Computed properties of Sc2AlNi3 (P-3m1)

This crystal was built from ScNi (Pm-3m) by replacing 33.3% of the Sc by Al in an ordered pattern.

Structure relaxed by PBEsol in the program VASP. Relaxed separately: the machine-learned potential PET-OMAD-S.

Computing times, on virtual CPUs of a shared Intel Xeon server
Method | k-points | One run
PBEsol (VASP) | 10×10×7 | 84 s on 1 CPU
PET-OMAD-S | n/a | under 1 s on 1 CPU
One run is the wall time to compute the 6-atom cell from scratch, at fixed geometry with those k-points, plus any analysis of its bands, orbitals and charges, which differs between methods.

The properties listed below are for a state with no moment on Ni. The thermal expansion is from quasi-harmonic theory to first order, for the perfect crystal. Against 85 measured crystals, PBEsol's mean coefficient was typically 8% off in insulators and 12% in metals, mostly too low, and one time in ten a quarter off or more. The phonons were computed in supercells, with k-meshes of their own and a smearing of 0.3 eV. The learned potential's expansion is only a rough guide: typically 10% off PBEsol's, and at times a third or more. A metal's electrons add a small part, which the learned potential leaves out. The heat capacity is that of harmonic phonons and any free electrons at the static lattice, with the work of expansion. Against 97 measured crystals, PBEsol's heat capacity was typically 1.5% off, and one time in ten 5% or more.

data_Sc2AlNi3
_symmetry_space_group_name_H-M 'P-3m1'
_symmetry_Int_Tables_number 164
_cell_length_a 4.299
_cell_length_b 4.299
_cell_length_c 5.261
_cell_angle_alpha 90
_cell_angle_beta 90
_cell_angle_gamma 120
loop_
_atom_site_label
_atom_site_fract_x
_atom_site_fract_y
_atom_site_fract_z
Al1 0 0 0.5
Sc1 0.3333 0.6667 0.1829
Ni1 0.6667 0.3333 0.331
Ni2 0 0 0

At 0 K, PBEsol finds no imaginary vibration at the zone centre. Its PBEsol energy of mixing from ScNi and AlNi in the Pm-3m structure is −5 meV/atom.

Property | PBEsol | PET-OMAD-S
Formation energy (eV/atom) | −0.565 | n/a
Volume per atom (Å³) | 14.03 | 14.03
Mean linear thermal expansion coefficient at 300 K (10⁻⁶/K) | 12.6 | 13.8
Heat capacity at constant pressure at 300 K (J/(K·mol of atoms)) | 24.1 | 23.8

It has no band gap in PBEsol, and the states at the Fermi level are mainly Ni d and Sc d.